Relaxed structures from a DFT study of interstitial Ta in Y3Al5O12 (Ia-3d)

They can include metastable forms and reference structures, such as a clean host or a free molecule. Learned potentials proposed many of the starting structures, and made any amorphous part.

A periodic cell (Al20O48TaY12, charge +3), relaxed in r2SCAN:
81
Lattice="6.0052 6.0052 -6.0052 6.0052 6.0052 6.0052 6.0052 -6.0052 -6.0052" pbc="T T T"
O 11.633 0.629 -10.236
Al 10.876 -0.878 -9.77
O 13.152 2.168 -8.666
O 9.46 1.342 -8.352
Ta 11.39 1.396 -8.144
O 8.347 3.398 -7.216
Al 11.254 4.007 -7.093
O 7.815 -0.354 -6.612
O 6.619 -4.165 -6.376
O 11.054 2.404 -6.383
O 12.691 4.413 -6.27
Y 14.884 4.491 -6.089
Al 9.03 -1.489 -6.03
Y 8.927 1.529 -5.888
Al 8.867 4.48 -5.947
O 6.62 1.782 -5.671
O 10.242 -0.338 -5.426
O 7.767 5.712 -5.437
O 5.401 4.289 -5.34
O 13.857 6.491 -5.338
O 8.427 -2.638 -4.798
O 14.341 2.579 -4.811
O 9.486 3.445 -4.689
Y 6.065 -2.908 -4.518
Al 6.09 2.874 -4.472
Y 12.052 3.026 -4.447
O 6.362 -0.559 -4.247
O 12.351 0.623 -4.241
O 11.725 5.449 -4.17
O 15.24 4.708 -3.721
O 8.623 1.183 -3.572
O 9.434 7.197 -3.624
O 4.779 2.451 -3.385
O 13.211 8.44 -3.362
O 7.257 3.531 -3.346
Y 4.455 0.133 -3.191
Y 7.711 5.834 -3.13
Al 7.47 -0.02 -2.984
Y 10.475 -0.025 -3.01
Al 14.936 2.984 -2.998
Al 10.596 6.022 -2.967
Y 13.626 6.051 -2.957
Al 9.007 8.971 -3.014
Al 9.048 2.958 -2.948
O 4.767 -2.329 -2.692
O 10.814 2.365 -2.628
O 13.221 3.619 -2.601
O 8.573 -1.27 -2.42
O 2.621 1.218 -2.374
O 9.48 4.779 -2.356
O 5.647 5.275 -2.148
O 6.304 0.584 -1.779
O 11.699 6.667 -1.777
Y 6.036 2.941 -1.492
Al 11.995 3.034 -1.495
Y 11.995 9.012 -1.511
O 8.435 2.62 -1.201
O 3.627 3.377 -1.234
O 9.599 8.644 -1.229
O 7.741 6.326 -0.651
O 4.253 -0.59 -0.594
O 10.233 0.326 -0.588
O 11.4 4.254 -0.381
Al 12.035 0.122 -0.082
Al 8.941 7.498 -0.053
Y 3.026 1.539 -0.01
Al 9.089 1.531 0.031
Y 9.038 4.501 -0.028
Al 12.019 6.004 -0.048
Al 6.139 0.149 0.15
Al 6.039 5.892 0.084
O 6.577 4.177 0.335
O 5.365 1.786 0.385
O 10.209 6.414 0.554
O 9.64 2.696 1.227
Al 5.98 3.005 1.514
O 8.608 4.848 2.364
O 4.777 3.619 2.64
Al 8.929 3.091 2.95
Al 7.473 6.031 3.007
O 6.352 5.401 4.23

A periodic cell (Al20O48TaY12, charge +3, atomic moments summing to 1.6 μB), relaxed in r2SCAN:
81
Lattice="6.0052 6.0052 -6.0052 6.0052 6.0052 6.0052 6.0052 -6.0052 -6.0052" pbc="T T T"
O 11.608 0.635 -10.228
Al 10.85 -0.868 -9.7
O 13.222 2.248 -8.793
O 9.404 1.311 -8.393
Ta 11.406 1.432 -8.218
O 8.362 3.398 -7.204
Al 11.245 3.928 -7.071
O 7.814 -0.347 -6.609
O 10.268 5.375 -6.629
O 6.608 -4.157 -6.363
O 11.137 2.264 -6.382
O 12.68 4.379 -6.271
Al 9.063 -1.468 -6.076
Y 14.883 4.494 -6.079
Y 8.918 1.535 -5.918
Al 8.86 4.494 -5.93
Al 12.133 6.131 -5.876
O 6.602 1.796 -5.679
O 10.291 -0.306 -5.505
O 7.767 5.727 -5.423
O 13.847 6.483 -5.354
O 5.38 4.315 -5.306
O 8.466 -2.589 -4.832
O 14.334 2.575 -4.794
O 9.535 3.434 -4.716
Y 6.125 -2.833 -4.552
Al 6.079 2.891 -4.475
Y 12.058 3.021 -4.43
O 6.356 -0.539 -4.254
O 12.359 0.589 -4.189
O 11.714 5.431 -4.181
O 15.222 4.693 -3.718
O 8.626 1.193 -3.599
O 9.474 7.221 -3.642
O 4.78 2.435 -3.385
O 7.255 3.554 -3.369
O 13.196 8.429 -3.352
Y 4.46 0.131 -3.169
Y 7.675 5.943 -3.087
Al 7.476 -0.005 -2.991
Y 10.469 -0.006 -2.973
Al 9.036 2.99 -2.967
Al 14.935 2.97 -2.994
Al 10.583 6.015 -2.98
Y 13.613 6.047 -2.96
O 4.794 -2.41 -2.69
O 10.802 2.375 -2.626
O 13.218 3.603 -2.594
O 8.588 -1.243 -2.418
O 2.624 1.205 -2.357
O 9.45 4.8 -2.346
O 5.601 5.258 -2.061
O 6.312 0.585 -1.784
O 11.686 6.667 -1.785
Y 6.052 2.947 -1.503
Al 11.986 3.031 -1.495
Y 11.984 9.012 -1.517
O 3.631 3.364 -1.251
O 8.432 2.619 -1.217
O 9.588 8.647 -1.225
O 10.23 0.335 -0.592
O 7.666 6.376 -0.61
O 11.402 4.273 -0.4
Al 12.026 0.119 -0.05
Al 12.007 6.025 -0.062
Y 3.027 1.549 0.008
Al 9.078 1.534 0.023
Y 9.035 4.497 -0.037
Al 8.929 7.508 -0.041
Al 6.083 5.828 0.177
O 5.362 1.774 0.367
O 6.617 4.137 0.366
O 10.187 6.408 0.55
O 9.639 2.704 1.21
Al 5.967 2.971 1.521
O 8.628 4.829 2.393
O 4.778 3.641 2.632
Al 8.924 3.054 2.948
Al 2.995 2.983 2.975
Al 7.486 5.997 3.053
O 6.348 5.386 4.265

A periodic cell (Al20O48TaY12, charge +1), relaxed in r2SCAN:
81
Lattice="6.0052 6.0052 -6.0052 6.0052 6.0052 6.0052 6.0052 -6.0052 -6.0052" pbc="T T T"
O 11.466 0.393 -10.113
Al 10.544 -0.616 -8.987
O 13.28 2.267 -8.81
Ta 10.75 2.069 -8.597
O 9.476 0.57 -8.246
Al 12.776 3.465 -7.618
O 8.07 3.567 -7.124
O 11.653 1.957 -6.695
O 7.727 -0.405 -6.618
O 6.567 -4.196 -6.362
O 12.796 4.356 -6.164
Al 9.054 -1.439 -6.103
Y 8.952 1.533 -6.143
Al 8.966 4.546 -5.964
Y 15.064 4.524 -5.924
Al 12.024 6.056 -5.938
O 6.605 1.795 -5.699
O 10.264 -0.277 -5.515
O 7.757 5.709 -5.37
O 13.84 6.477 -5.291
O 8.528 -2.579 -4.856
O 9.607 3.327 -4.856
O 14.356 2.499 -4.808
Y 6.212 -2.726 -4.668
Y 11.971 2.974 -4.611
Al 6.039 2.959 -4.522
O 6.374 -0.451 -4.315
O 12.335 0.629 -4.282
O 11.625 5.386 -4.215
O 15.27 4.557 -3.743
O 9.427 7.206 -3.664
O 8.644 1.169 -3.589
O 4.818 2.384 -3.375
O 7.262 3.536 -3.407
O 13.124 8.426 -3.323
Y 10.486 0.016 -3.071
Al 7.453 0.035 -3.028
Y 4.517 0.064 -3.022
Al 9.026 2.972 -3.03
Y 13.48 5.902 -2.995
Y 7.514 5.967 -3.044
Al 10.502 5.982 -3.017
O 10.777 2.355 -2.69
O 13.18 3.545 -2.684
O 5.358 -2.035 -2.565
O 9.371 4.76 -2.453
O 8.293 -1.396 -2.366
O 2.617 1.218 -2.362
O 6.381 0.61 -1.754
O 5.771 5.188 -1.767
O 11.608 6.648 -1.822
Al 11.961 2.979 -1.555
Y 6.116 2.925 -1.478
Y 11.869 9.004 -1.472
O 3.62 3.423 -1.309
O 8.459 2.621 -1.18
O 9.517 8.649 -1.245
O 7.82 6.298 -0.65
O 4.208 -0.363 -0.576
O 10.2 0.342 -0.632
O 11.368 4.274 -0.507
Al 11.988 6.057 -0.068
Al 11.981 0.015 -0.003
Y 3.014 1.522 -0.04
Y 9.071 4.484 -0.017
Al 6.077 5.949 -0.04
Al 8.982 7.465 -0.038
Al 9.086 1.526 0.075
O 5.375 1.802 0.382
O 6.637 4.192 0.426
O 11.401 10.21 0.387
O 10.223 6.386 0.573
O 9.797 2.647 1.273
Al 5.941 3.015 1.514
O 8.598 4.897 2.384
O 4.726 3.675 2.629
Al 3.041 2.929 2.903
Al 7.448 6.099 2.984
Al 8.934 8.904 2.956
Al 8.599 3.297 3.155
O 6.314 5.486 4.18

A periodic cell (Al20O48TaY12, charge +1, atomic moments summing to 1.5 μB), relaxed in r2SCAN:
81
Lattice="6.0052 6.0052 -6.0052 6.0052 6.0052 6.0052 6.0052 -6.0052 -6.0052" pbc="T T T"
O 11.416 0.28 -10.075
Al 10.567 -0.812 -8.861
Ta 10.501 1.883 -8.864
O 13.325 2.374 -8.744
O 9.605 0.314 -7.93
Al 12.341 3.166 -7.519
O 8.155 3.517 -7.088
O 11.418 1.856 -6.695
O 7.709 -0.376 -6.534
O 6.571 -4.184 -6.301
O 12.734 4.284 -6.278
Al 9.082 -1.398 -6.135
Y 8.939 1.507 -5.985
Y 15.014 4.524 -5.991
Al 12.027 6.039 -5.957
Al 17.982 6.002 -5.987
Al 8.977 4.56 -5.932
O 6.603 1.798 -5.666
O 10.281 -0.316 -5.406
O 7.767 5.722 -5.351
O 13.82 6.481 -5.373
O 8.542 -2.564 -4.885
O 14.341 2.531 -4.812
O 9.659 3.367 -4.822
Y 6.285 -2.656 -4.635
Al 6.051 2.994 -4.521
Y 12.002 3.013 -4.517
O 12.355 0.664 -4.272
O 6.378 -0.451 -4.25
O 11.687 5.408 -4.21
O 15.233 4.607 -3.777
O 8.646 1.235 -3.62
O 9.44 7.243 -3.647
O 4.83 2.453 -3.366
O 7.294 3.57 -3.429
O 13.038 8.432 -3.333
Al 14.927 2.931 -3.062
Y 4.523 0.047 -2.995
Al 7.512 0.047 -3.005
Y 10.489 0.009 -3.027
Al 9.047 3.016 -3.021
Y 7.529 6.01 -3.021
Al 10.543 6.016 -3.021
Y 13.598 6.056 -3.003
O 5.13 -2.179 -2.635
O 10.785 2.385 -2.648
O 13.191 3.544 -2.635
O 8.574 -1.226 -2.432
O 2.639 1.234 -2.371
O 9.395 4.804 -2.431
O 6.39 0.593 -1.761
O 11.639 6.657 -1.805
O 5.894 5.128 -1.731
Y 6.18 2.904 -1.468
Al 11.97 2.991 -1.503
Y 11.841 8.991 -1.46
O 3.665 3.485 -1.355
O 8.474 2.636 -1.196
O 9.564 8.652 -1.224
O 4.213 -0.367 -0.58
O 10.228 0.339 -0.624
O 7.805 6.357 -0.625
O 11.395 4.298 -0.461
Y 3.019 1.543 -0.035
Al 9.107 1.518 0.035
Y 9.069 4.503 -0.009
Al 6.058 5.944 -0.014
Al 11.985 6.072 -0.048
Al 8.996 7.489 -0.022
O 5.358 1.805 0.356
O 11.404 10.206 0.366
O 6.673 4.187 0.453
O 10.221 6.395 0.603
O 9.911 2.636 1.156
Al 5.89 3.03 1.495
O 8.594 4.877 2.403
O 4.74 3.684 2.642
Al 3.046 3.011 2.948
Al 7.459 6.11 2.986
Al 8.5 3.275 3.168
O 6.356 5.48 4.199

A periodic cell (Al20O48TaY12, charge -1), relaxed in r2SCAN:
81
Lattice="6.0052 6.0052 -6.0052 6.0052 6.0052 6.0052 6.0052 -6.0052 -6.0052" pbc="T T T"
O 11.689 0.363 -10.232
Al 10.509 -0.031 -8.996
O 13.235 2.636 -8.682
O 9.383 1.202 -8.408
Al 11.998 3.035 -7.505
O 8.362 3.351 -7.207
O 7.807 -0.372 -6.605
O 11.41 1.802 -6.379
O 12.662 4.204 -6.355
O 6.366 -4.222 -6.333
Al 9.041 -1.499 -6.02
Al 11.98 0 -5.962
Y 9.009 1.501 -6.006
Al 9.023 4.5 -6.039
Y 14.998 4.508 -5.99
Al 12.056 5.974 -6.004
O 6.635 1.788 -5.656
O 7.781 5.676 -5.647
O 10.209 -0.349 -5.357
O 13.797 6.356 -5.377
O 8.643 -2.676 -4.781
O 14.384 2.658 -4.79
O 9.609 3.377 -4.804
Y 5.667 -2.657 -4.505
Al 6.006 2.987 -4.531
Y 12.01 3.003 -4.506
O 6.417 -0.509 -4.24
O 12.356 0.627 -4.221
O 11.638 5.404 -4.204
O 15.363 4.808 -3.654
O 8.66 1.218 -3.629
O 4.779 2.424 -3.422
O 7.244 3.516 -3.411
O 13.229 8.381 -3.352
O 9.336 7.229 -3.345
Al 15.013 3.037 -3.052
Y 4.505 0.028 -3.026
Al 7.535 0.02 -3.001
Y 10.509 0.017 -3.019
Al 9.039 2.96 -3.003
Al 10.516 5.99 -2.966
Y 13.515 6.007 -3.003
Al 14.972 9.008 -2.973
Al 9.091 9.089 -2.914
O 10.81 2.356 -2.655
Y 7.51 5.666 -2.655
O 13.211 3.607 -2.631
O 4.69 -2.389 -2.519
O 2.588 1.24 -2.503
O 8.685 -1.169 -2.395
O 9.495 4.688 -2.388
O 6.426 0.584 -1.775
O 11.666 6.654 -1.801
O 5.522 5.394 -1.686
Y 6.028 2.972 -1.503
Al 11.977 3.02 -1.506
Y 12.028 8.994 -1.502
O 3.615 3.495 -1.322
O 8.424 2.592 -1.225
O 9.619 8.689 -1.164
O 4.323 -0.491 -0.614
O 10.176 0.327 -0.609
O 11.397 4.323 -0.485
O 7.772 6.417 -0.507
Y 3.365 1.5 -0.375
Al 11.927 -0.082 -0.084
Al 8.988 1.478 -0.002
Y 8.986 4.506 0.029
Al 12.013 6.052 -0.03
Al 9.011 7.536 0.02
O 11.403 10.179 0.323
O 5.495 1.764 0.412
O 6.589 4.228 0.411
O 10.235 6.422 0.583
O 9.522 2.594 1.237
Ta 1.518 1.495 1.493
Al 6.026 3.005 1.527
O 8.592 4.779 2.417
O 4.837 3.61 2.677
Al 7.478 6.002 2.978
O 6.328 5.399 4.17

A periodic cell (Al20O48TaY12, charge +5), relaxed in r2SCAN:
81
Lattice="6.0052 6.0052 -6.0052 6.0052 6.0052 6.0052 6.0052 -6.0052 -6.0052" pbc="T T T"
O 11.592 0.568 -10.107
O 13.127 2.213 -8.641
O 9.331 1.371 -8.335
Ta 11.184 1.422 -8.292
Al 12.68 3.764 -7.861
O 8.379 3.397 -7.216
O 7.789 -0.374 -6.593
O 6.583 -4.202 -6.394
O 11.377 1.619 -6.43
O 12.655 4.279 -6.254
Al 9.024 -1.503 -6.018
Al 9.041 4.509 -6.015
Y 8.916 1.493 -5.893
Y 14.94 4.524 -5.925
Al 11.989 6.047 -5.92
O 6.634 1.769 -5.642
O 10.237 -0.386 -5.373
O 7.805 5.659 -5.4
O 13.782 6.443 -5.389
O 5.435 4.318 -5.338
O 8.416 -2.652 -4.775
O 14.383 2.6 -4.779
O 9.62 3.361 -4.79
Y 6.097 -2.856 -4.703
Al 6.178 2.919 -4.482
Y 12.002 2.997 -4.538
O 6.321 -0.594 -4.242
O 12.37 0.59 -4.167
O 11.676 5.404 -4.192
O 15.234 4.781 -3.666
O 8.643 1.2 -3.589
Al 4.921 4.879 -3.599
O 9.438 7.203 -3.593
O 4.844 2.785 -3.343
O 7.295 3.618 -3.331
O 13.149 8.434 -3.343
Al 7.444 0.083 -3.071
Y 7.731 5.887 -3.07
Al 9.099 8.934 -3.056
Y 10.52 0.012 -2.99
Y 4.453 0.057 -3.03
Al 9.088 2.992 -2.964
Al 14.9 3.011 -2.975
Al 10.592 6.006 -2.973
Y 13.532 6.018 -2.994
O 10.798 2.331 -2.662
O 13.178 3.614 -2.661
O 5.023 -2.514 -2.584
O 8.216 -1.387 -2.388
O 2.653 1.238 -2.401
O 9.479 4.769 -2.379
O 5.592 5.441 -1.941
O 6.326 0.613 -1.823
O 11.665 6.678 -1.77
Al 11.979 2.999 -1.563
Y 11.988 9.018 -1.482
Y 6.103 2.906 -1.416
O 8.461 2.63 -1.189
O 3.598 3.379 -1.227
O 9.551 8.694 -1.219
O 4.245 -0.374 -0.633
O 10.225 0.315 -0.573
O 7.764 6.327 -0.606
O 11.39 4.243 -0.442
Al 11.985 6.021 -0.053
Y 3.041 1.503 -0.034
Y 9.038 4.512 0
Al 8.97 7.507 -0.012
Al 9.05 1.512 0.054
Al 6.057 5.902 0.161
O 5.362 1.792 0.402
O 6.609 4.179 0.383
O 10.225 6.421 0.612
O 9.644 2.659 1.299
Al 5.938 3.013 1.53
O 8.654 4.826 2.428
O 4.749 3.672 2.673
Al 8.804 3.104 2.973
Al 7.502 6.023 3.052
O 6.367 5.375 4.25
Al 6.051 6.05 5.948

A periodic cell (Al20O48TaY12, atomic moments summing to 1 μB), relaxed in r2SCAN:
81
Lattice="6.0052 6.0052 -6.0052 6.0052 6.0052 6.0052 6.0052 -6.0052 -6.0052" pbc="T T T"
O 11.699 0.398 -10.231
Al 10.51 -0.022 -8.995
O 13.222 2.626 -8.694
O 9.385 1.207 -8.41
Al 11.992 3.033 -7.504
O 8.368 3.354 -7.212
O 7.805 -0.372 -6.611
O 11.408 1.796 -6.382
O 12.649 4.209 -6.361
O 6.417 -4.213 -6.317
Al 9.029 -1.501 -6.018
Y 9.006 1.501 -6.004
Al 9.034 4.494 -6.042
Y 14.993 4.512 -5.993
Al 12.047 5.977 -6.006
Al 11.969 -0.001 -5.949
O 6.632 1.792 -5.656
O 7.798 5.678 -5.631
O 10.201 -0.359 -5.353
O 13.791 6.367 -5.388
O 8.582 -2.69 -4.789
O 14.391 2.66 -4.792
O 9.615 3.38 -4.8
Y 5.707 -2.663 -4.511
Al 6.005 2.986 -4.526
Y 12.014 3.003 -4.505
Ta 7.546 7.438 -4.472
O 6.415 -0.514 -4.242
O 12.356 0.625 -4.219
O 11.634 5.408 -4.212
O 15.373 4.811 -3.654
O 8.658 1.224 -3.625
O 4.787 2.416 -3.4
O 7.243 3.527 -3.4
O 9.332 7.222 -3.376
O 13.226 8.386 -3.364
Y 4.507 0.009 -3.056
Al 15.016 3.045 -3.058
Al 7.527 0.031 -2.999
Y 10.507 0.02 -3.016
Al 9.049 2.957 -3.002
Al 10.519 5.985 -2.97
Y 13.515 6.011 -3.008
Al 14.974 9.004 -2.975
Al 9.084 -2.903 -2.915
O 10.817 2.357 -2.646
O 13.221 3.607 -2.631
Y 7.508 5.626 -2.59
O 4.702 -2.381 -2.541
O 2.606 1.235 -2.503
O 8.673 -1.163 -2.394
O 9.491 4.693 -2.375
O 6.399 0.6 -1.783
O 11.661 6.655 -1.804
O 5.521 5.383 -1.687
Y 6.043 2.97 -1.499
Al 11.99 3.019 -1.503
Y 12.028 8.996 -1.505
O 3.623 3.477 -1.31
O 8.42 2.603 -1.22
O 9.61 8.684 -1.175
O 4.304 -0.46 -0.634
O 10.184 0.337 -0.608
O 11.399 4.314 -0.473
O 7.773 6.406 -0.501
Y 3.308 1.507 -0.376
Al 11.924 -0.08 -0.093
Al 8.992 1.484 -0.001
Y 9.003 4.5 0.049
Al 12.017 6.056 -0.038
Al 9.013 7.536 0.021
O 11.408 10.186 0.332
O 5.453 1.77 0.391
O 6.59 4.221 0.402
O 10.237 6.419 0.585
O 9.553 2.597 1.237
Al 6.015 3.001 1.518
O 8.599 4.779 2.409
O 4.822 3.609 2.666
Al 7.483 6.001 2.975
O 6.337 5.402 4.173

A periodic cell (Al20O48TaY12, charge +2, atomic moments summing to 0.9 μB), relaxed in r2SCAN:
81
Lattice="6.0052 6.0052 -6.0052 6.0052 6.0052 6.0052 6.0052 -6.0052 -6.0052" pbc="T T T"
O 11.639 0.633 -10.237
Al 10.853 -0.853 -9.749
O 13.217 2.251 -8.724
O 9.439 1.321 -8.362
Ta 11.442 1.367 -8.131
O 8.345 3.406 -7.203
Al 11.261 3.991 -7.1
O 7.812 -0.353 -6.615
O 10.267 5.408 -6.597
O 6.619 -4.164 -6.379
O 11.055 2.398 -6.384
O 12.695 4.41 -6.275
Y 14.889 4.491 -6.088
Al 9.033 -1.484 -6.041
Y 8.936 1.526 -5.909
Al 8.871 4.484 -5.926
O 6.613 1.785 -5.681
O 10.236 -0.346 -5.407
O 7.767 5.716 -5.441
O 5.388 4.297 -5.331
O 13.856 6.493 -5.343
O 8.441 -2.623 -4.812
O 14.337 2.576 -4.81
O 9.508 3.443 -4.685
Y 6.078 -2.915 -4.508
Al 6.081 2.878 -4.476
Y 12.043 3.03 -4.444
O 6.369 -0.555 -4.25
O 12.351 0.621 -4.224
O 11.721 5.442 -4.176
O 15.223 4.701 -3.733
O 8.629 1.186 -3.581
O 9.466 7.207 -3.637
O 4.77 2.425 -3.397
O 7.268 3.509 -3.371
O 13.206 8.438 -3.362
Y 4.456 0.114 -3.182
Y 7.651 5.918 -3.089
Al 7.476 -0.014 -2.988
Y 10.47 -0.019 -3.006
Al 9.037 2.978 -2.955
Al 14.935 2.973 -3
Al 10.584 6.011 -2.974
Y 13.627 6.056 -2.952
Al 8.988 8.969 -3.018
O 4.768 -2.32 -2.701
O 10.809 2.372 -2.623
O 13.22 3.614 -2.598
O 8.589 -1.251 -2.413
O 2.62 1.207 -2.373
O 9.463 4.785 -2.344
O 5.61 5.176 -2.15
O 6.309 0.577 -1.782
O 11.691 6.659 -1.78
Y 6.032 2.966 -1.509
Al 11.993 3.035 -1.493
Y 11.993 9.013 -1.517
O 8.43 2.618 -1.203
O 3.606 3.368 -1.241
O 9.613 8.649 -1.221
O 10.235 0.331 -0.582
O 7.748 6.345 -0.637
O 11.403 4.257 -0.382
Al 12.039 0.122 -0.068
Y 3.025 1.541 0.006
Al 9.087 1.534 0.027
Y 9.032 4.503 -0.036
Al 12.02 6.004 -0.05
Al 8.954 7.503 -0.046
Al 6.139 0.148 0.142
Al 6.033 5.896 0.094
O 6.581 4.181 0.346
O 5.369 1.789 0.375
O 10.213 6.41 0.558
O 9.642 2.693 1.221
Al 5.975 3.003 1.513
O 8.603 4.833 2.372
O 4.775 3.622 2.64
Al 8.944 3.06 2.96
Al 7.474 6.018 3.016
O 6.348 5.396 4.239

A periodic cell (Al20O48TaY12, charge +4, atomic moments summing to 0.8 μB), relaxed in r2SCAN:
81
Lattice="6.0052 6.0052 -6.0052 6.0052 6.0052 6.0052 6.0052 -6.0052 -6.0052" pbc="T T T"
O 11.63 0.48 -10.189
O 13.138 2.207 -8.645
Ta 11.143 1.385 -8.361
O 9.28 1.389 -8.344
Al 12.632 3.697 -7.797
O 8.373 3.42 -7.214
O 7.799 -0.375 -6.607
O 6.594 -4.206 -6.393
O 11.441 1.698 -6.429
O 12.668 4.308 -6.22
Al 9.022 -1.501 -6.016
Al 9.053 4.509 -6.009
Y 8.951 1.496 -5.92
Y 14.938 4.523 -5.936
Al 11.997 6.068 -5.91
O 6.659 1.757 -5.661
O 10.24 -0.371 -5.394
O 5.432 4.265 -5.379
O 7.818 5.651 -5.406
O 13.786 6.455 -5.375
O 8.417 -2.644 -4.774
O 14.387 2.597 -4.779
O 9.622 3.356 -4.785
Y 6.059 -2.896 -4.642
Al 6.183 2.885 -4.491
Y 11.994 2.995 -4.543
O 6.336 -0.577 -4.251
O 12.371 0.601 -4.165
O 11.674 5.419 -4.182
O 15.245 4.777 -3.675
O 8.65 1.18 -3.581
Al 4.938 4.86 -3.632
O 9.432 7.205 -3.591
O 4.846 2.78 -3.352
O 7.302 3.591 -3.347
O 13.128 8.457 -3.344
Al 7.443 0.065 -3.052
Y 7.713 5.879 -3.074
Y 4.474 -0.012 -3.002
Y 10.527 0.015 -2.995
Al 9.086 2.983 -2.962
Al 14.912 3.002 -2.98
Al 10.584 6.011 -2.967
Y 13.535 6.012 -2.989
Al 9.063 8.936 -3.046
O 13.188 3.608 -2.654
O 5.006 -2.394 -2.558
O 10.801 2.338 -2.648
O 8.181 -1.412 -2.359
O 2.674 1.227 -2.401
O 9.474 4.766 -2.382
O 5.609 5.412 -1.98
O 6.331 0.635 -1.811
O 11.662 6.668 -1.761
Al 11.989 3.004 -1.543
Y 11.978 9.018 -1.477
Y 6.088 2.931 -1.421
O 8.455 2.635 -1.189
O 3.601 3.378 -1.226
O 9.558 8.685 -1.215
O 4.252 -0.357 -0.6
O 10.215 0.312 -0.587
O 7.784 6.324 -0.608
O 11.385 4.235 -0.421
Al 0.049 0.044 -0.048
Y 3.032 1.512 -0.028
Al 9.047 1.514 0.049
Y 9.043 4.514 0.002
Al 11.999 6.004 -0.04
Al 8.982 7.502 -0.005
Al 6.054 5.961 0.132
O 5.363 1.812 0.407
O 6.59 4.212 0.377
O 10.233 6.419 0.622
O 9.626 2.661 1.294
Al 5.925 3.046 1.528
O 8.635 4.826 2.415
O 4.726 3.684 2.678
Al 8.796 3.109 2.978
Al 7.505 6.032 3.05
O 6.368 5.384 4.248

A periodic cell (Al20O48TaY12, charge +4, atomic moments summing to 0.8 μB), relaxed in r2SCAN:
81
Lattice="6.0052 6.0052 -6.0052 6.0052 6.0052 6.0052 6.0052 -6.0052 -6.0052" pbc="T T T"
O 11.613 0.567 -10.166
Al 10.479 -0.055 -8.957
Al 9.059 2.852 -9.043
O 13.223 2.333 -8.589
O 9.339 1.161 -8.369
Al 11.977 2.968 -7.505
O 8.455 3.505 -7.212
O 7.78 -0.419 -6.659
O 6.615 -4.34 -6.369
O 11.344 1.755 -6.395
O 12.549 4.195 -6.35
Al 8.961 -1.543 -6.004
Al 6.059 -0.076 -6.021
Al 11.882 -0.054 -5.999
Y 8.974 1.417 -5.985
Y 14.973 4.464 -5.994
Al 12.083 6.002 -5.984
Al 17.817 5.972 -5.87
Al 9.159 4.426 -5.761
O 6.627 1.754 -5.649
O 7.79 5.534 -5.502
O 10.155 -0.41 -5.399
O 13.779 6.323 -5.323
O 8.357 -2.643 -4.761
O 9.64 3.229 -4.69
Y 6.025 -3.048 -4.498
Al 6.023 2.962 -4.488
Y 11.903 2.993 -4.48
O 11.501 5.36 -4.281
O 6.447 -0.643 -4.227
O 12.224 0.655 -4.236
O 8.634 1.164 -3.584
O 15.363 4.74 -3.592
O 9.321 7.17 -3.591
O 7.236 3.587 -3.369
O 4.807 2.362 -3.34
O 13.249 8.43 -3.318
Y 4.696 0.031 -3.097
Al 8.98 -2.996 -3.006
Al 7.548 -0.057 -2.969
Y 10.493 -0.026 -3.004
Al 3.041 3.027 -2.957
Y 13.47 5.942 -2.995
Y 7.462 5.954 -2.998
Al 10.467 5.961 -2.992
Al 8.984 2.905 -2.932
O 4.763 -2.421 -2.668
O 13.222 3.536 -2.673
O 10.762 2.354 -2.56
O 9.323 4.772 -2.353
O 8.641 -1.265 -2.345
Ta 1.992 -0.546 -1.755
O 6.391 0.542 -1.758
O 5.653 5.379 -1.76
O 11.597 6.557 -1.787
Al 12.037 2.915 -1.492
Y 6.019 2.979 -1.475
Y 11.9 8.876 -1.5
O 9.644 8.647 -1.273
O 8.353 2.566 -1.189
O 3.584 3.3 -1.18
O 3.994 -0.386 -0.783
O 10.143 0.317 -0.545
O 11.445 4.151 -0.359
O 7.842 6.331 -0.225
Al 9.195 7.471 -0.152
Y 9.089 4.39 -0.084
Al 8.954 1.455 0.039
Y 3.082 1.545 0.172
O 5.417 1.733 0.392
O 6.592 4.201 0.376
O 11.333 10.16 0.428
O 10.285 6.329 0.607
O 9.59 2.61 1.218
O 8.435 8.398 1.206
Al 6.023 2.992 1.518
Al 7.928 6.653 1.744
O 8.59 4.974 2.36
O 4.767 3.56 2.609
O 8.606 7.183 3.379
O 6.159 5.265 4.356
